Relaxed structures: Hf3GeO8

In Hf3GeO8, every Ge atom was replaced by Si, Ti or Sn. Each began in the structure of Hf3GeO8, and the atoms and the lattice relaxed within its symmetry.

Hf3GeO8 (I-42m), relaxed in GAM (VASP):
{"group": "I-42m", "cell": {"a": 5.008, "c": 10.63}, "sites": [["Ge", "2b", 0, 0, 0.5], ["Hf", "2a", 0, 0, 0], ["Hf", "4d", 0, 0.5, 0.25], ["O", "8i", 0.1965, 0.1965, 0.8369], ["O", "8i", 0.217, 0.217, 0.5857]]}

Hf3SiO8 (I-42m), relaxed in GAM (VASP):
{"group": "I-42m", "cell": {"a": 4.95, "c": 10.57}, "sites": [["Hf", "2a", 0, 0, 0], ["Hf", "4d", 0, 0.5, 0.25], ["O", "8i", 0.1893, 0.1893, 0.8361], ["O", "8i", 0.2033, 0.2033, 0.5809], ["Si", "2b", 0, 0, 0.5]]}

Hf3TiO8 (I-42m), relaxed in GAM (VASP):
{"group": "I-42m", "cell": {"a": 5.037, "c": 10.647}, "sites": [["Hf", "2a", 0, 0, 0], ["Hf", "4d", 0, 0.5, 0.25], ["O", "8i", 0.207, 0.207, 0.8377], ["O", "8i", 0.2261, 0.2261, 0.5865], ["Ti", "2b", 0, 0, 0.5]]}

Hf3SnO8 (I-42m), relaxed in GAM (VASP):
{"group": "I-42m", "cell": {"a": 5.096, "c": 10.804}, "sites": [["Hf", "2a", 0, 0, 0], ["Hf", "4d", 0, 0.5, 0.25], ["O", "8i", 0.2241, 0.2241, 0.8374], ["O", "8i", 0.2423, 0.2423, 0.59], ["Sn", "2b", 0, 0, 0.5]]}

Hf3SiO8 (I-42m), held on the lattice of Hf3GeO8, relaxed in GAM (VASP):
{"group": "I-42m", "cell": {"a": 5.009, "c": 10.63}, "sites": [["Hf", "2a", 0, 0, 0], ["Hf", "4d", 0, 0.5, 0.25], ["O", "8i", 0.1886, 0.1886, 0.835], ["O", "8i", 0.2029, 0.2029, 0.5799], ["Si", "2b", 0, 0, 0.5]]}
